Relaxed structures: VPt3

In VPt3, every V atom was replaced by Ti or Sn. Each began in the structure of VPt3, and the atoms and the lattice relaxed within its symmetry.

SnPt3 (Pm-3m), held on the lattice of VPt3, relaxed in PBEsol (VASP):
{"group": "Pm-3m", "cell": {"a": 3.868}, "sites": [["Pt", "3c", 0, 0.5, 0.5], ["Sn", "1a", 0, 0, 0]]}
